Relaxed structures: ZrSiO4

Superlattices of ZrSiO4 and TiSiO4 were built with (001) interfaces. Each has n planes of Zr and then n of Ti, and n was varied. Each stands free: its atoms and lattice relaxed, so the two kinds of layer share one in-plane lattice. The two pure crystals are given unstrained, in the same structure.

ZrSiO4 (I41/amd), relaxed in HSE06 (VASP):
{"group": "I4_1/amd", "origin": 2, "cell": {"a": 6.616, "c": 5.973}, "sites": [["O", "16h", 0, 0.0662, 0.6951], ["Si", "4a", 0, 0.25, 0.875], ["Zr", "4b", 0, 0.25, 0.375]]}

ZrTiSi2O8 (I-4m2), 1 + 1 superlattice, relaxed in HSE06 (VASP):
{"group": "I-4m2", "cell": {"a": 6.461, "c": 5.907}, "sites": [["O", "8i", 0, 0.1913, 0.6794], ["O", "8i", 0, 0.3181, 0.0632], ["Si", "2b", 0, 0, 0.5], ["Si", "2c", 0, 0.5, 0.25], ["Ti", "2d", 0, 0.5, 0.75], ["Zr", "2a", 0, 0, 0]]}

ZrTiSi2O8 (I-4m2), 1 + 1 superlattice, relaxed in PBEsol (VASP):
{"group": "I-4m2", "cell": {"a": 6.471, "c": 5.926}, "sites": [["O", "8i", 0, 0.1918, 0.6807], ["O", "8i", 0, 0.3174, 0.0623], ["Si", "2b", 0, 0, 0.5], ["Si", "2c", 0, 0.5, 0.25], ["Ti", "2d", 0, 0.5, 0.75], ["Zr", "2a", 0, 0, 0]]}

ZrTiSi2O8 (I-4m2), 1 + 1 superlattice, relaxed in r2SCAN (VASP):
{"group": "I-4m2", "cell": {"a": 6.474, "c": 5.936}, "sites": [["O", "8i", 0, 0.1914, 0.6788], ["O", "8i", 0, 0.3175, 0.0647], ["Si", "2b", 0, 0, 0.5], ["Si", "2c", 0, 0.5, 0.25], ["Ti", "2d", 0, 0.5, 0.75], ["Zr", "2a", 0, 0, 0]]}

ZrTiSi2O8 (Pmma), 2 + 2 superlattice, relaxed in HSE06 (VASP):
{"group": "Pmma", "cell": {"a": 6.461, "b": 6.452, "c": 5.915}, "sites": [["O", "4i", 0.0647, 0, 0.8021], ["O", "4j", 0.0616, 0.5, 0.6875], ["O", "4k", 0.25, 0.1928, 0.444], ["O", "4k", 0.25, 0.3187, 0.0596], ["Si", "2e", 0.25, 0, 0.6202], ["Si", "2f", 0.25, 0.5, 0.8705], ["Ti", "2f", 0.25, 0.5, 0.374], ["Zr", "2e", 0.25, 0, 0.124]]}

ZrTiSi2O8 (Pmma), 2 + 2 superlattice, relaxed in PBEsol (VASP):
{"group": "Pmma", "cell": {"a": 6.471, "b": 6.463, "c": 5.933}, "sites": [["O", "4i", 0.0642, 0, 0.8034], ["O", "4j", 0.061, 0.5, 0.6864], ["O", "4k", 0.25, 0.1932, 0.4426], ["O", "4k", 0.25, 0.318, 0.0605], ["Si", "2e", 0.25, 0, 0.6201], ["Si", "2f", 0.25, 0.5, 0.8704], ["Ti", "2f", 0.25, 0.5, 0.374], ["Zr", "2e", 0.25, 0, 0.124]]}

ZrTiSi2O8 (Pmma), 2 + 2 superlattice, relaxed in r2SCAN (VASP):
{"group": "Pmma", "cell": {"a": 6.472, "b": 6.466, "c": 5.943}, "sites": [["O", "4i", 0.0644, 0, 0.8013], ["O", "4j", 0.0612, 0.5, 0.6886], ["O", "4k", 0.25, 0.1927, 0.4444], ["O", "4k", 0.25, 0.318, 0.058], ["Si", "2e", 0.25, 0, 0.6202], ["Si", "2f", 0.25, 0.5, 0.8705], ["Ti", "2f", 0.25, 0.5, 0.374], ["Zr", "2e", 0.25, 0, 0.124]]}

TiSiO4 (I41/amd), relaxed in HSE06 (VASP):
{"group": "I4_1/amd", "origin": 2, "cell": {"a": 6.257, "c": 5.887}, "sites": [["O", "16h", 0, 0.0585, 0.6907], ["Si", "4a", 0, 0.25, 0.875], ["Ti", "4b", 0, 0.25, 0.375]]}

TiSiO4 (I41/amd), relaxed in PBEsol (VASP):
{"group": "I4_1/amd", "origin": 2, "cell": {"a": 6.28, "c": 5.899}, "sites": [["O", "16h", 0, 0.0585, 0.6892], ["Si", "4a", 0, 0.25, 0.875], ["Ti", "4b", 0, 0.25, 0.375]]}
